Relaxed structures: TaTe2

The crystal structure of TaTe2 was changed from C2/m to trigonal prismatic (2H), octahedral (1T) or pyrite. The composition was held, and the atoms and the lattice relaxed within each structure's symmetry.

TaTe2 (P-3m1), relaxed in PBE+D3(BJ) (VASP):
{"group": "P-3m1", "cell": {"a": 3.643, "c": 6.674}, "sites": [["Ta", "1a", 0, 0, 0], ["Te", "2d", "1/3", "2/3", 0.2743]]}

TaTe2 (Pa-3), unstable to distortion according to a learned potential, relaxed in PBE+D3(BJ) (VASP):
{"group": "Pa-3", "cell": {"a": 6.795}, "sites": [["Ta", "4a", 0, 0, 0], ["Te", "8c", 0.1398, 0.6398, 0.8602]]}
